Relaxed structures from a DFT study of F on Ge's site in GeSi (F-43m)

They can include metastable forms and reference structures, such as a clean host or a free molecule. Learned potentials proposed many of the starting structures, and made any amorphous part.

A periodic cell (FGe63Si64, atomic moments summing to 0.4 μB), relaxed in r2SCAN:
128
Lattice="-11.0936 0 11.0936 0 11.0936 11.0936 -11.0936 11.0936 0" pbc="T T T"
Ge -5.565 8.316 2.764
Si -4.155 4.147 4.149
Si -6.937 6.915 4.149
Si -9.703 9.708 4.136
Si -12.456 12.46 4.113
Ge -5.55 5.526 5.536
Ge -13.848 8.332 5.531
Ge -8.319 8.315 5.526
Ge -2.786 8.306 5.535
Ge -11.076 11.094 5.53
Ge -13.863 13.828 5.51
Ge -0.001 5.565 5.566
Si -6.937 4.147 6.932
Si -9.702 6.938 6.921
Si -4.164 6.912 6.921
Si -12.467 9.72 6.924
Si -6.93 9.701 6.916
Si -15.252 12.474 6.928
Si -9.691 12.479 6.926
Si -12.476 15.216 6.904
Ge -11.103 2.787 8.326
Ge -8.32 5.546 8.31
Ge -13.866 5.57 8.317
Ge -16.652 8.337 8.337
Ge -11.085 8.325 8.309
Ge -5.547 8.308 8.302
Ge -13.858 11.094 8.318
Ge -8.307 11.085 8.31
Ge -2.789 11.076 8.297
Ge -16.671 13.828 8.318
Ge -11.083 13.854 8.314
Ge -13.895 16.568 8.283
Ge -8.317 16.644 8.332
Ge -11.132 19.373 8.331
Si -9.707 4.179 9.713
Si -6.928 6.933 9.697
Si -12.478 6.956 9.705
Si -15.255 9.726 9.713
Si -9.697 9.709 9.7
Si -4.156 9.687 9.691
Si -18.069 12.468 9.732
Si -12.47 12.477 9.708
Si -6.922 12.473 9.701
Si -15.273 15.216 9.702
Si -9.698 15.24 9.706
Si -12.515 17.944 9.665
Ge -13.845 19.379 11.049
Ge -13.861 2.784 11.075
Ge -8.235 2.886 11.111
Ge -11.088 5.572 11.093
Ge -5.507 5.574 11.082
Ge -13.871 8.331 11.096
Ge -8.305 8.325 11.087
Ge -16.649 11.099 11.106
Ge -11.086 11.084 11.094
Ge -5.529 11.082 11.08
Ge -8.311 13.848 11.092
Ge -13.863 13.854 11.096
Ge -11.089 16.619 11.089
Ge -5.562 16.65 11.093
Ge -8.374 19.42 11.11
F -21.512 11.801 11.594
Si -12.274 20.738 12.212
Si -12.473 4.177 12.466
Si -15.261 6.94 12.476
Si -9.696 6.956 12.482
Si -18.049 9.714 12.478
Si -12.478 9.709 12.486
Si -6.919 9.711 12.475
Si -15.251 12.48 12.49
Si -9.7 12.47 12.483
Si -4.119 12.46 12.455
Si -12.472 15.239 12.482
Si -6.908 15.222 12.477
Si -17.964 15.33 12.512
Si -15.225 18.039 12.48
Si -9.681 17.971 12.501
Si -20.624 12.7 12.624
Ge -13.706 22.145 13.695
Ge -11.074 19.41 13.817
Ge -11.082 2.852 13.914
Ge -13.872 5.545 13.856
Ge -8.298 5.593 13.884
Ge -11.088 8.325 13.876
Ge -19.375 11.12 13.903
Ge -13.869 11.083 13.875
Ge -8.31 11.083 13.87
Ge -11.09 13.848 13.873
Ge -5.516 13.828 13.861
Ge -16.615 13.886 13.88
Ge -13.846 16.643 13.864
Ge -8.301 16.581 13.877
Ge -16.612 19.429 13.86
Si -12.483 6.932 15.247
Si -15.268 9.699 15.247
Si -12.461 18.043 15.236
Si -15.183 20.818 15.195
Si -9.705 9.713 15.264
Si -17.996 12.505 15.276
Si -12.481 12.472 15.262
Si -6.921 12.467 15.259
Si -9.701 15.222 15.27
Si -20.772 15.307 15.285
Si -15.231 15.27 15.267
Si -18.004 18.066 15.273
Ge -16.631 11.096 16.641
Ge -11.085 16.644 16.624
Ge -16.627 16.656 16.648
Ge -16.633 22.17 16.645
Ge -11.1 11.085 16.656
Ge -8.319 13.829 16.664
Ge -19.399 13.883 16.65
Ge -13.852 13.87 16.651
Ge -19.415 19.43 16.665
Si -12.491 9.683 18.023
Si -15.253 12.484 18.022
Si -18.012 15.268 18.038
Si -12.474 15.278 18.027
Si -20.796 18.032 18.043
Si -15.252 18.06 18.027
Si -9.723 12.464 18.065
Si -18.085 20.822 18.098
Ge -16.628 13.869 19.42
Ge -19.583 22.148 19.577
Si -12.545 12.509 20.726
Si -15.254 15.28 20.796
Si -18.049 18.051 20.813
Si -21.084 20.752 21.006

A periodic cell (FGe63Si64, atomic moments summing to 0.4 μB), relaxed in r2SCAN:
128
Lattice="-11.0936 0 11.0936 0 11.0936 11.0936 -11.0936 11.0936 0" pbc="T T T"
Ge -5.599 5.596 0.01
Ge -8.35 8.312 0.045
Ge -8.295 5.49 2.807
Ge -11.05 8.293 2.764
Ge -5.541 8.311 2.794
Ge -8.288 11.08 2.807
Si -12.465 12.465 4.116
Si -4.152 4.154 4.154
Si -6.925 6.917 4.174
Si -9.687 9.691 4.168
Ge -11.09 5.571 5.528
Ge -13.864 8.344 5.519
Ge -11.087 11.089 5.529
Ge -13.865 13.835 5.517
Ge -8.319 2.741 5.577
Ge -5.54 5.527 5.555
Ge -0.01 5.557 5.557
Ge -8.305 8.309 5.56
Ge -2.772 8.319 5.562
Ge -5.546 11.102 5.556
Si -6.937 4.151 6.944
Si -9.703 6.935 6.943
Si -4.157 6.921 6.938
Si -12.479 9.717 6.922
Si -6.923 9.708 6.942
Si -15.26 12.473 6.924
Si -9.707 12.48 6.92
Si -12.485 15.227 6.912
Ge -11.108 2.843 8.274
Ge -8.315 5.546 8.332
Ge -13.891 5.598 8.299
Ge -16.668 8.343 8.326
Ge -11.095 8.33 8.315
Ge -5.53 8.32 8.326
Ge -13.873 11.09 8.316
Ge -8.319 11.097 8.312
Ge -16.665 13.834 8.322
Ge -11.095 13.857 8.312
Ge -13.884 16.588 8.303
Ge -8.337 16.648 8.321
Ge -11.108 19.416 8.374
Si -9.713 4.171 9.717
Si -6.926 6.943 9.709
Si -12.489 6.956 9.702
Si -15.265 9.718 9.71
Si -9.707 9.717 9.703
Si -4.142 9.712 9.712
Si -18.064 12.464 9.724
Si -12.487 12.48 9.702
Si -6.936 12.487 9.699
Si -15.275 15.228 9.706
Si -9.713 15.247 9.704
Si -12.503 17.973 9.683
Ge -11.101 5.568 11.089
Ge -5.531 5.558 11.091
Ge -13.877 8.33 11.097
Ge -8.317 8.33 11.091
Ge -16.657 11.089 11.105
Ge -11.099 11.096 11.09
Ge -5.539 11.102 11.081
Ge -19.416 13.875 11.109
Ge -13.875 13.856 11.095
Ge -8.324 13.862 11.091
Ge -11.094 16.625 11.098
Ge -13.817 19.414 11.074
Si -12.222 20.748 12.284
Si -4.124 12.481 12.447
Si -12.485 4.172 12.461
Si -15.255 6.94 12.487
Si -9.709 6.952 12.479
Si -18.022 9.693 12.501
Si -12.487 9.718 12.482
Si -6.928 9.722 12.473
Si -20.727 12.488 12.546
Si -15.264 12.479 12.485
Si -9.714 12.483 12.48
Si -12.482 15.242 12.482
Si -6.919 15.23 12.483
Si -18.029 15.28 12.483
Si -15.233 18.047 12.474
Si -9.674 17.96 12.516
Ge -13.708 22.16 13.699
Ge -11.087 2.779 13.846
Ge -13.86 5.549 13.867
Ge -8.32 5.57 13.871
Ge -11.098 8.332 13.869
Ge -5.532 8.337 13.855
Ge -13.876 11.095 13.877
Ge -8.325 11.094 13.863
Ge -5.52 13.84 13.864
Ge -16.651 13.875 13.861
Ge -11.098 13.859 13.878
Ge -13.863 16.645 13.859
Si -20.811 15.276 15.243
Si -15.265 15.27 15.244
Si -12.481 18.04 15.236
Si -15.197 20.829 15.182
Si -12.482 6.945 15.256
Si -15.254 9.71 15.27
Si -9.714 9.72 15.259
Si -18.015 12.491 15.268
Si -12.491 12.483 15.265
Si -6.933 12.477 15.251
Si -9.706 15.226 15.281
Si -18.027 18.058 15.254
Ge -5.552 11.086 16.634
Ge -19.428 13.876 16.624
Ge -13.88 13.885 16.635
Ge -16.651 16.656 16.634
Ge -8.334 8.334 16.656
Ge -11.105 11.094 16.655
Si -12.479 9.706 18.049
Si -15.266 12.501 18.022
Si -18.049 15.27 18.013
Si -12.504 15.31 17.997
Si -20.815 18.045 18.042
Si -15.276 18.073 18.004
Si -9.728 12.467 18.066
Si -18.095 20.824 18.081
Ge -13.883 11.108 19.398
Ge -16.663 13.887 19.4
Ge -19.572 22.154 19.576
Si -12.643 12.692 20.681
Si -15.334 15.351 20.765
Si -18.068 18.059 20.8
Si -21.017 20.769 21.071
F -11.763 11.905 21.814
Ge -13.97 13.992 22.148

A periodic cell (FGe26Si27, atomic moments summing to 0.5 μB), relaxed in r2SCAN:
54
Lattice="-8.3202 0 8.3202 0 8.3202 8.3202 -8.3202 8.3202 0" pbc="T T T"
Ge -2.817 0.038 2.826
Ge -5.551 2.798 2.813
Ge -8.287 5.54 2.805
Si -6.932 7.022 4.119
Si -4.168 4.23 4.173
Si -9.728 9.758 4.178
Ge -5.52 5.668 5.53
Ge -8.33 8.355 5.543
Ge -5.602 0.008 5.602
Ge -8.293 2.818 5.625
Ge -2.812 2.804 5.563
Ge -11.084 5.552 5.558
Si -6.904 4.284 6.91
Si -9.717 6.976 6.936
Si -4.11 7.027 6.939
Si -6.922 9.733 6.926
Si -9.701 12.486 6.929
Si -12.521 9.744 6.955
F -7.996 15.549 7.954
Ge -5.632 2.804 8.297
Ge -13.772 5.465 8.327
Ge -8.329 5.596 8.332
Ge -2.784 5.559 8.295
Ge -11.115 8.351 8.321
Ge -5.538 8.357 8.334
Ge -8.318 11.101 8.322
Ge -11.025 2.786 8.38
Si -15.627 9.722 9.374
Si -12.538 7.003 9.702
Si -6.932 6.977 9.718
Si -9.711 9.728 9.712
Si -4.164 9.755 9.727
Si -12.511 12.466 9.718
Si -6.921 12.48 9.707
Si -9.751 4.276 9.754
Si -9.833 15.146 9.864
Ge -14.018 8.451 10.938
Ge -8.381 2.776 11.021
Ge -5.557 5.553 11.084
Ge -11.131 5.665 11.132
Ge -8.318 8.352 11.115
Ge -11.104 11.095 11.105
Si -15.244 12.41 12.405
Si -9.698 7.002 12.537
Si -12.472 9.666 12.467
Si -6.951 9.748 12.52
Si -9.715 12.466 12.513
Si -12.525 15.245 12.527
Ge -8.322 5.458 13.763
Ge -13.838 11.078 13.838
Ge -10.94 8.45 14.011
Si -12.411 12.418 15.246
Si -15.186 15.012 15.181
Si -9.39 9.748 15.591

A periodic cell (FGe26Si27, atomic moments summing to 0.4 μB), relaxed in r2SCAN:
54
Lattice="-8.3202 0 8.3202 0 8.3202 8.3202 -8.3202 8.3202 0" pbc="T T T"
Ge -2.799 2.778 0.044
Ge -5.54 5.521 0.025
Ge -2.789 0.027 2.794
Ge -5.586 2.789 2.81
Ge -0.039 2.768 2.795
Ge -8.339 5.575 2.778
Ge -2.799 5.559 2.799
Ge -5.581 8.338 2.787
Si -4.185 4.177 4.188
Si -6.953 6.945 4.184
Si -9.748 9.733 4.206
Ge -8.338 13.825 5.526
Ge -8.331 2.752 5.601
Ge -2.811 2.792 5.593
Ge -11.096 5.534 5.565
Ge -5.569 5.554 5.576
Ge -8.344 8.331 5.563
Ge -2.781 8.336 5.578
Ge -5.553 11.079 5.558
Si -9.723 6.942 6.949
Si -6.959 4.173 6.961
Si -4.175 6.948 6.955
Si -12.512 9.703 6.957
Si -6.949 9.711 6.953
Si -9.72 12.494 6.963
Ge -5.616 2.735 8.332
Ge -8.344 5.556 8.346
Ge -2.761 5.589 8.342
Ge -11.113 8.319 8.334
Ge -5.559 8.329 8.345
Ge -8.336 11.093 8.338
Si -9.73 4.178 9.735
Si -6.946 6.942 9.725
Si -12.505 6.951 9.726
Si -9.721 9.706 9.722
Si -4.198 9.73 9.747
Si -12.505 12.464 9.715
Si -6.961 12.492 9.725
Si -9.722 15.312 9.748
Si -15.327 9.689 9.753
Ge -5.561 5.534 11.093
Ge -8.332 8.32 11.113
Ge -11.104 11.091 11.107
Si -9.719 6.947 12.505
Si -12.488 9.698 12.491
Si -6.954 9.705 12.512
Si -15.258 12.458 12.476
Si -9.714 12.469 12.506
Si -12.474 15.229 12.475
Ge -13.847 16.626 13.848
Si -15.165 15.135 15.151
Si -9.761 9.727 15.297
Si -12.485 12.47 15.268
F -16.141 16.106 16.056

A periodic cell (FGe26Si27, charge +1), relaxed in HSE06:
54
Lattice="-8.3202 0 8.3202 0 8.3202 8.3202 -8.3202 8.3202 0" pbc="T T T"
Ge -2.78 2.792 0.019
Ge -5.514 5.518 0.05
Ge -5.518 2.749 2.804
Ge -0.022 2.767 2.785
Ge -8.273 5.525 2.802
Ge -2.748 5.531 2.807
Ge -11.051 8.33 2.762
Ge -5.505 8.266 2.817
Si -4.139 4.15 4.182
Si -6.917 6.921 4.204
Si -9.691 9.694 4.19
Ge -8.313 2.808 5.527
Ge -5.514 5.532 5.574
Ge -11.084 5.557 5.559
Ge -13.884 8.337 5.59
Ge -8.299 8.315 5.573
Ge -2.77 8.312 5.552
Ge -11.077 11.08 5.566
Ge -5.54 11.089 5.558
Ge -8.325 13.867 5.574
Si -6.939 4.176 6.94
Si -9.696 6.939 6.947
Si -4.146 6.943 6.952
Si -12.455 9.695 6.953
Si -6.916 9.71 6.952
Si -9.691 12.465 6.955
Ge -5.546 2.766 8.295
Ge -8.309 5.556 8.334
Ge -11.071 8.315 8.343
Ge -5.534 8.318 8.335
Ge -8.301 11.084 8.34
Ge -11.066 13.873 8.321
Si -9.696 4.174 9.708
Si -12.438 6.921 9.726
Si -6.925 6.945 9.718
Si -9.693 9.712 9.725
Si -4.146 9.705 9.714
Si -6.906 12.449 9.736
Si -12.48 12.482 9.732
Si -9.686 15.178 9.771
Si -15.111 9.786 9.856
Ge -5.545 5.554 11.098
Ge -8.31 8.319 11.106
Ge -11.087 11.092 11.1
Si -9.69 6.943 12.495
Si -12.463 9.719 12.499
Si -6.934 9.71 12.495
Si -15.228 12.483 12.488
Si -9.717 12.496 12.481
Si -12.476 15.247 12.491
Si -9.765 9.807 15.184
Si -12.468 12.484 15.248
Si -15.181 15.161 15.261
F -8.753 8.893 16.123

A periodic cell (FGe26Si27, net moment 1 μB), relaxed in HSE06:
54
Lattice="-8.3202 0 8.3202 0 8.3202 8.3202 -8.3202 8.3202 0" pbc="T T T"
Ge -5.518 5.519 0.047
Ge -10.991 8.309 2.732
Ge -5.501 2.73 2.823
Ge -8.268 5.528 2.793
Ge -2.742 5.534 2.806
Ge -5.531 8.306 2.791
Si -4.127 4.149 4.194
Si -6.898 6.925 4.19
Si -9.671 9.706 4.172
Ge -8.313 2.83 5.52
Ge -5.516 5.533 5.58
Ge -11.081 5.568 5.561
Ge -8.291 8.312 5.565
Ge -11.075 11.057 5.572
Ge -5.546 11.096 5.551
Ge -8.297 13.876 5.603
Ge -13.916 8.305 5.651
Si -9.695 12.465 6.947
Si -6.913 4.157 6.962
Si -9.685 6.943 6.957
Si -4.127 6.936 6.956
Si -12.477 9.702 6.972
Si -6.912 9.708 6.955
Ge -11.104 2.814 8.341
Ge -8.303 5.544 8.341
Ge -11.079 8.311 8.349
Ge -5.521 8.314 8.338
Ge -8.298 11.089 8.343
Ge -11.035 13.881 8.342
Ge -13.871 11.069 8.361
Si -9.673 4.156 9.737
Si -12.454 6.924 9.742
Si -6.918 6.941 9.726
Si -15.233 9.665 9.744
Si -9.688 9.708 9.726
Si -4.121 9.695 9.722
Si -12.473 12.497 9.711
Si -9.56 15.222 9.677
Si -6.885 12.436 9.752
Ge -8.306 8.316 11.12
Ge -16.595 11.076 11.108
Ge -11.093 11.097 11.091
Ge -13.85 13.875 11.112
Si -9.684 6.934 12.515
Si -12.49 9.719 12.471
Si -6.925 9.698 12.523
Si -15.248 12.5 12.496
Si -9.718 12.507 12.47
Si -12.469 15.273 12.495
Ge -11.124 8.326 13.836
Si -9.828 9.849 15.122
Si -12.474 12.491 15.248
Si -15.284 15.207 15.399
F -8.858 8.868 16.022

A periodic cell (FGe26Si27, charge -1), relaxed in HSE06:
54
Lattice="-8.3202 0 8.3202 0 8.3202 8.3202 -8.3202 8.3202 0" pbc="T T T"
Ge -2.821 0.033 2.83
Ge -5.551 2.806 2.813
Ge -8.294 5.561 2.805
Si -6.915 7.033 4.118
Si -4.168 4.24 4.174
Si -9.73 9.764 4.178
Ge -5.529 5.664 5.543
Ge -8.331 8.354 5.541
Ge -5.615 0.012 5.607
Ge -8.335 2.801 5.624
Ge -2.816 2.811 5.569
Ge -11.088 5.554 5.558
Si -6.91 4.254 6.908
Si -9.713 6.972 6.936
Si -4.102 7.034 6.929
Si -6.92 9.733 6.925
Si -9.704 12.501 6.935
Si -12.525 9.747 6.964
F -8.013 15.488 7.975
Ge -11.016 2.764 8.341
Ge -5.654 2.769 8.33
Ge -13.769 5.479 8.331
Ge -8.328 5.58 8.329
Ge -2.772 5.584 8.318
Ge -11.111 8.348 8.321
Ge -5.532 8.355 8.334
Ge -8.313 11.107 8.318
Si -15.649 9.643 9.371
Si -9.752 4.252 9.745
Si -12.54 7.018 9.714
Si -6.932 6.971 9.711
Si -9.709 9.734 9.709
Si -4.159 9.763 9.723
Si -12.51 12.467 9.708
Si -6.925 12.496 9.71
Si -9.777 15.21 9.835
Ge -14.013 8.502 10.943
Ge -8.36 2.756 11.013
Ge -5.558 5.549 11.085
Ge -11.124 5.66 11.121
Ge -8.316 8.349 11.108
Ge -11.102 11.101 11.102
Si -15.25 12.41 12.405
Si -9.708 7.014 12.533
Si -12.463 9.664 12.472
Si -6.963 9.757 12.517
Si -9.71 12.478 12.504
Si -12.535 15.25 12.532
Ge -8.328 5.465 13.756
Ge -13.835 11.084 13.84
Ge -10.931 8.491 14.016
Si -15.192 15.007 15.183
Si -12.414 12.426 15.255
Si -9.368 9.687 15.595

A periodic cell (FGe26Si27, charge -2, net moment 1 μB), relaxed in HSE06:
54
Lattice="-8.3202 0 8.3202 0 8.3202 8.3202 -8.3202 8.3202 0" pbc="T T T"
Ge -0.034 2.717 2.693
Ge -5.569 2.825 2.812
Ge -8.341 5.629 2.765
Ge -2.838 0.024 2.852
Si -6.917 7.022 4.124
Si -4.181 4.245 4.189
Si -9.751 9.769 4.193
Ge -8.336 8.352 5.543
Ge -5.6 0.031 5.589
Ge -8.382 2.783 5.639
Ge -2.817 2.831 5.593
Ge -11.081 5.544 5.551
Ge -5.548 5.656 5.57
Si -6.92 4.212 6.924
Si -9.716 6.967 6.943
Si -4.097 7.024 6.937
Si -6.928 9.73 6.937
Si -12.532 9.76 6.983
Si -9.706 12.538 6.951
F -7.95 15.49 7.865
Ge -11.023 2.74 8.332
Ge -13.757 5.474 8.326
Ge -8.332 5.564 8.333
Ge -11.113 8.349 8.33
Ge -5.529 8.352 8.341
Ge -8.313 11.125 8.323
Ge -5.676 2.739 8.382
Ge -2.723 5.65 8.367
Si -15.691 9.533 9.391
Si -9.749 4.22 9.745
Si -12.543 7.017 9.728
Si -6.938 6.966 9.713
Si -9.714 9.749 9.714
Si -4.166 9.767 9.744
Si -12.481 12.481 9.675
Si -6.941 12.535 9.718
Si -9.671 15.449 9.745
Ge -14.014 8.507 10.966
Ge -5.549 5.534 11.072
Ge -11.122 5.639 11.118
Ge -8.324 8.351 11.108
Ge -11.112 11.111 11.116
Si -15.248 12.383 12.383
Si -9.715 7.006 12.533
Si -12.458 9.641 12.476
Si -6.98 9.773 12.52
Si -9.681 12.497 12.479
Si -12.54 15.245 12.533
Ge -8.318 5.444 13.73
Ge -13.834 11.067 13.842
Ge -10.943 8.491 14.014
Si -15.135 14.983 15.114
Si -12.407 12.413 15.256
Si -9.394 9.61 15.616

A periodic cell (FGe26Si27, charge -3), relaxed in HSE06:
54
Lattice="-8.3202 0 8.3202 0 8.3202 8.3202 -8.3202 8.3202 0" pbc="T T T"
Ge -2.662 2.638 0.107
Ge -0.029 2.761 2.735
Ge -5.636 2.849 2.815
Si -6.982 7.013 4.061
Si -4.216 4.254 4.18
Si -9.781 9.765 4.164
Ge -5.561 0.031 5.542
Ge -5.616 5.662 5.537
Ge -8.357 8.355 5.519
Ge -2.821 2.845 5.574
Si -6.979 4.186 6.869
Si -9.725 6.956 6.929
Si -4.147 7.012 6.897
Si -6.946 9.726 6.928
Si -12.53 9.769 6.969
Si -9.725 12.56 6.952
Ge -5.664 2.789 8.347
Ge -13.673 5.393 8.298
Ge -8.342 5.548 8.325
Ge -5.552 8.342 8.337
Ge -11.112 8.351 8.319
Ge -8.33 11.13 8.313
Ge -2.769 5.663 8.358
Si -15.638 9.641 9.422
Si -9.708 15.67 9.493
Si -12.545 7.006 9.708
Si -6.954 6.953 9.717
Si -9.723 9.753 9.721
Si -12.476 12.484 9.67
Si -6.966 12.579 9.687
Si -9.763 4.23 9.769
Si -4.23 9.766 9.787
Ge -14.033 8.492 10.949
Ge -8.448 14.058 10.933
Ge -11.126 5.66 11.142
Ge -2.851 8.309 11.133
Ge -8.329 8.35 11.12
Ge -11.113 11.121 11.133
Ge -13.872 13.847 11.08
Si -15.247 12.408 12.433
Si -9.602 12.496 12.44
Si -12.45 9.609 12.471
Si -7.016 9.792 12.549
Si -12.507 15.226 12.525
Si -9.736 7.041 12.569
Ge -8.313 5.492 13.77
Ge -13.82 11.045 13.843
Ge -11.046 13.813 13.847
Ge -8.492 10.987 14.039
Ge -10.936 8.531 14.094
Si -15.007 14.959 15.085
Si -12.306 12.307 15.261
Si -9.311 9.332 16.006
F -15.98 15.596 16.247

A periodic cell (FGe26Si27, charge +1), relaxed in DD-RSH-CAM:
54
Lattice="-8.3202 0 8.3202 0 8.3202 8.3202 -8.3202 8.3202 0" pbc="T T T"
Ge -2.782 2.787 0.014
Ge -5.51 5.512 0.054
Ge -5.513 2.736 2.81
Ge -0.026 2.767 2.78
Ge -8.272 5.52 2.803
Ge -2.746 5.525 2.808
Ge -11.04 8.326 2.757
Ge -5.503 8.263 2.822
Si -4.143 4.151 4.18
Si -6.914 6.917 4.204
Si -9.691 9.697 4.188
Ge -8.319 2.801 5.527
Ge -5.512 5.527 5.577
Ge -11.081 5.565 5.562
Ge -13.889 8.331 5.598
Ge -8.297 8.313 5.568
Ge -2.768 8.317 5.554
Ge -11.081 11.079 5.562
Ge -5.548 11.086 5.559
Ge -8.323 13.872 5.578
Si -6.944 4.174 6.937
Si -9.694 12.468 6.949
Si -9.693 6.948 6.951
Si -4.142 6.943 6.951
Si -12.456 9.696 6.952
Si -6.923 9.711 6.955
Ge -5.549 2.765 8.29
Ge -8.308 5.555 8.333
Ge -11.076 8.314 8.347
Ge -5.532 8.316 8.331
Ge -8.3 11.094 8.341
Ge -11.059 13.876 8.322
Si -9.699 4.174 9.701
Si -12.439 6.919 9.73
Si -6.927 6.95 9.715
Si -9.687 9.712 9.718
Si -4.141 9.701 9.713
Si -6.898 12.446 9.745
Si -12.482 12.487 9.729
Si -9.658 15.193 9.751
Si -15.11 9.784 9.856
Ge -5.548 5.555 11.095
Ge -8.312 8.316 11.109
Ge -11.086 11.088 11.09
Si -9.692 6.944 12.498
Si -12.462 9.726 12.499
Si -6.935 9.706 12.5
Si -15.231 12.486 12.486
Si -9.726 12.496 12.481
Si -12.476 15.249 12.488
Si -9.751 9.79 15.201
Si -12.468 12.484 15.241
Si -15.197 15.174 15.289
F -8.777 8.908 16.118

A periodic cell (FGe26Si27, net moment 1 μB), relaxed in DD-RSH-CAM:
54
Lattice="-8.3202 0 8.3202 0 8.3202 8.3202 -8.3202 8.3202 0" pbc="T T T"
Ge -5.516 5.515 0.052
Ge -10.983 8.309 2.728
Ge -5.496 2.722 2.828
Ge -8.266 5.522 2.796
Ge -2.74 5.532 2.812
Ge -5.536 8.301 2.785
Si -4.129 4.149 4.193
Si -6.9 6.922 4.193
Si -9.672 9.707 4.173
Ge -8.313 2.825 5.525
Ge -5.511 5.533 5.581
Ge -11.082 5.571 5.56
Ge -8.293 8.311 5.565
Ge -11.077 11.06 5.568
Ge -8.302 13.877 5.605
Ge -13.918 8.309 5.659
Si -9.695 12.46 6.948
Si -6.915 4.161 6.958
Si -9.686 6.942 6.956
Si -4.126 6.941 6.954
Si -12.473 9.704 6.971
Si -6.912 9.709 6.952
Ge -11.102 2.81 8.339
Ge -8.302 5.547 8.341
Ge -11.079 8.31 8.348
Ge -5.521 8.317 8.336
Ge -8.296 11.087 8.345
Ge -11.035 13.88 8.338
Ge -13.868 11.074 8.357
Si -9.678 4.16 9.732
Si -12.449 6.921 9.742
Si -6.918 6.946 9.726
Si -15.24 9.662 9.732
Si -9.691 9.709 9.727
Si -4.118 9.693 9.722
Si -12.472 12.5 9.716
Si -9.546 15.221 9.666
Si -6.881 12.428 9.757
Ge -8.308 8.319 11.121
Ge -16.599 11.079 11.106
Ge -11.091 11.099 11.094
Ge -13.849 13.88 11.113
Si -9.687 6.939 12.516
Si -12.496 9.722 12.465
Si -6.923 9.697 12.525
Si -15.243 12.502 12.497
Si -9.719 12.505 12.476
Si -12.469 15.275 12.496
Ge -11.127 8.334 13.834
Ge -13.864 11.098 13.872
Si -9.813 9.831 15.138
Si -12.47 12.493 15.246
Si -15.293 15.211 15.415
F -8.889 8.865 16.002

A periodic cell (FGe26Si27, charge -1), relaxed in DD-RSH-CAM:
54
Lattice="-8.3202 0 8.3202 0 8.3202 8.3202 -8.3202 8.3202 0" pbc="T T T"
Ge -2.825 0.038 2.832
Ge -5.553 2.802 2.819
Ge -8.289 5.567 2.804
Si -6.911 7.039 4.114
Si -4.169 4.242 4.172
Si -9.729 9.768 4.175
Ge -5.53 5.663 5.542
Ge -8.329 8.356 5.537
Ge -5.625 0.007 5.618
Ge -8.343 2.79 5.635
Ge -2.822 2.807 5.567
Ge -11.083 5.556 5.555
Si -6.911 4.25 6.908
Si -9.709 6.975 6.936
Si -4.103 7.038 6.922
Si -6.917 9.74 6.921
Si -9.71 12.501 6.929
Si -12.53 9.745 6.965
F -8.01 15.483 7.957
Ge -11.012 2.758 8.337
Ge -5.658 2.764 8.336
Ge -13.766 5.48 8.336
Ge -8.328 5.577 8.328
Ge -2.775 5.587 8.308
Ge -11.11 8.349 8.32
Ge -5.531 8.357 8.331
Ge -8.312 11.113 8.316
Si -15.652 9.62 9.369
Si -9.751 4.25 9.745
Si -12.541 7.023 9.717
Si -6.933 6.973 9.707
Si -9.707 9.737 9.707
Si -4.161 9.766 9.722
Si -12.508 12.467 9.705
Si -6.922 12.496 9.715
Si -9.784 15.21 9.833
Ge -14.015 8.517 10.938
Ge -8.351 2.753 11.009
Ge -5.554 5.551 11.08
Ge -11.123 5.663 11.121
Ge -8.315 8.349 11.108
Ge -11.1 11.105 11.102
Si -15.246 12.412 12.403
Si -9.71 7.018 12.536
Si -12.458 9.659 12.471
Si -6.965 9.755 12.524
Si -9.707 12.477 12.503
Si -12.54 15.246 12.538
Ge -8.33 5.465 13.752
Ge -13.827 11.089 13.835
Ge -10.924 8.505 14.022
Si -15.218 15.01 15.208
Si -12.411 12.429 15.254
Si -9.358 9.654 15.616

A periodic cell (FGe26Si27, charge -2, net moment 1 μB), relaxed in DD-RSH-CAM:
54
Lattice="-8.3202 0 8.3202 0 8.3202 8.3202 -8.3202 8.3202 0" pbc="T T T"
Ge -0.039 2.704 2.682
Ge -5.578 2.831 2.816
Ge -8.35 5.636 2.755
Ge -2.842 0.024 2.854
Si -6.923 7.028 4.116
Si -4.181 4.246 4.187
Si -9.755 9.771 4.197
Ge -8.335 8.354 5.543
Ge -5.609 0.028 5.599
Ge -2.82 2.835 5.598
Ge -11.085 5.541 5.553
Ge -5.545 5.665 5.561
Ge -8.386 2.772 5.651
Si -6.915 4.216 6.92
Si -9.713 6.963 6.939
Si -4.097 7.027 6.938
Si -6.927 9.737 6.935
Si -9.702 12.542 6.949
Si -12.531 9.757 6.983
F -7.948 15.484 7.863
Ge -11.012 2.724 8.341
Ge -13.747 5.47 8.328
Ge -8.329 5.56 8.332
Ge -11.106 8.346 8.325
Ge -5.531 8.355 8.341
Ge -8.315 11.125 8.324
Ge -5.673 2.735 8.384
Ge -2.721 5.651 8.367
Si -15.697 9.525 9.365
Si -9.752 4.227 9.747
Si -12.543 7.025 9.724
Si -6.934 6.963 9.712
Si -9.714 9.749 9.716
Si -4.175 9.769 9.75
Si -12.485 12.485 9.675
Si -6.943 12.541 9.715
Si -9.674 15.466 9.726
Ge -14.026 8.521 10.949
Ge -5.551 5.532 11.079
Ge -11.125 5.649 11.122
Ge -8.318 8.348 11.105
Ge -11.111 11.117 11.116
Si -15.251 12.37 12.377
Si -9.712 7.014 12.535
Si -12.454 9.635 12.472
Si -6.982 9.77 12.524
Si -9.679 12.498 12.484
Si -12.546 15.244 12.54
Ge -8.317 5.441 13.722
Ge -13.828 11.067 13.838
Ge -10.93 8.502 14.028
Si -15.147 14.981 15.129
Si -12.398 12.4 15.261
Si -9.372 9.583 15.644
